Magnetic moments of Li2V3NbO8 (Cc)

The starting structure is Materials Project mp-777682.

Method
VASP relaxed the atoms and the lattice in PBE+U, with PBE PAW potentials (Li_sv, O, V_pv, Nb_pv), a 520 eV cutoff, Gaussian smearing of 0.05 eV, U = 3.25 eV on V d and 5×5×3 k-points along the computed cell's own vectors. r2SCAN was run once at that geometry, with no U, from the same starting spins. The spins are collinear and spin–orbit coupling is left out, so no moment has an orbital part. An atom's moment is the part within a sphere round it, so the atoms' moments needn't add up to the cell's. In a test, such moments on V to Ni lay typically 0.2 to 0.4 μB from measured ordered moments. In a test, a search of spin orders like the one below ended with antiparallel spins for three in four known antiferromagnets, and with parallel ones for seven in eight ferromagnets.

Computing times, on virtual CPUs of a shared server
Method | k-points | Work | Runs | Total CPU time
PBE+U (VASP) | 5×5×3 | 1 cell of 28 atoms, relaxed | 9 | 31 h
r2SCAN (VASP) | 5×5×3 | 1 cell of 28 atoms, fixed geometry | 1 | 7.6 h
A total includes any relaxation, mostly from another method's geometry, and further runs for band edges, spin states, other properties or references, whose cells and meshes can differ.

The relaxed crystal lies within 0.1 Å of the higher symmetry P63mc. In a test of crystals so near a higher symmetry, about one in twenty had stopped over 1 meV per atom short of its minimum. The PBE+U formation energy is against the pure elements, each relaxed by the same method but with no U on V. It includes the fitted corrections of Wang et al. (2021) that the Materials Project uses: −0.687 eV for each O and −1.700 eV for each V. In a test on known compounds, such values lay typically 0.05 eV per atom from measured enthalpies, and over 0.18 in one case of ten. It doesn't show whether the crystal is stable against other compounds.

Structure
The crystal is monoclinic (Cc). Its 28-atom cell in JSON:
{"lattice_angstrom": [[6.0164, 0.0, 0.0164], [-3.0082, 5.2057, -0.0082], [0.0268, 0.0, 9.7552]], "species": ["Li", "Li", "Li", "Li", "O", "O", "O", "O", "O", "O", "O", "O", "O", "O", "O", "O", "O", "O", "O", "O", "V", "V", "V", "V", "V", "V", "Nb", "Nb"], "fractional": [[0.6668, 0.3335, 0.4006], [0.0018, 0.0015, 0.491], [0.0003, 0.9985, 0.991], [0.3333, 0.6665, 0.9006], [0.8299, 0.6645, 0.0917], [0.5182, 0.48, 0.8428], [0.6672, 0.3332, 0.6063], [0.0, 0.9999, 0.8055], [0.0001, 0.0001, 0.3055], [0.3329, 0.1657, 0.0919], [0.9611, 0.481, 0.8455], [0.5207, 0.0386, 0.8448], [0.1672, 0.8343, 0.5919], [0.8325, 0.1676, 0.0919], [0.4821, 0.9614, 0.3448], [0.0382, 0.52, 0.3428], [0.334, 0.6668, 0.1063], [0.6649, 0.8324, 0.5919], [0.4802, 0.519, 0.3455], [0.1655, 0.3355, 0.5917], [0.8287, 0.6574, 0.7157], [0.3426, 0.1723, 0.7157], [0.8283, 0.1714, 0.7165], [0.1703, 0.8277, 0.2157], [0.6569, 0.8286, 0.2165], [0.1714, 0.3426, 0.2157], [0.6685, 0.3321, 0.994], [0.3364, 0.6679, 0.494]]}

Spin moments in μB, in the same order of atoms:
PBE+U: 0.00 0.00 0.00 0.00 0.00 −0.01 −0.01 0.00 0.00 0.00 0.00 0.00 0.00 0.00 0.00 0.02 0.01 0.00 0.00 0.00 1.86 1.86 −1.83 −1.86 1.83 −1.86 0.00 0.00
r2SCAN: 0.00 0.00 0.00 0.00 0.00 −0.01 −0.05 −0.02 0.02 0.00 −0.01 0.00 0.00 0.00 0.00 0.01 0.05 0.00 0.01 0.00 1.78 1.80 −1.72 −1.80 1.72 −1.78 −0.03 0.03

Results
Property | Method and value
Net spin moment of the 28-atom cell | PBE+U gives 0.00 μB, r2SCAN gives 0.00 μB
Formation energy | PBE+U gives −2.664 eV/atom
Volume | PBE+U gives 10.91 Å³ per atom

In PBE+U the state given has antiparallel spins that cancel, and a gap at the computed k-points. Its spins started with sizes of 3 μB on V. The crystal was first relaxed from a start with parallel spins, and two other patterns of signs were then tried at that geometry. The lower lay 10 meV per atom of V below the first state, so it was relaxed in its turn and is the one given. The first had parallel spins, with a net moment of 12.00 μB for this cell. So small a difference leaves the true order open. The relaxation kept the symmetry of the atoms and their starting spins. Any distortions of under 0.02 Å were then averaged out. The crystal started in the space group P63mc and ended in Cc. That change may belong to this one state at 0 K, and need not be seen in a sample.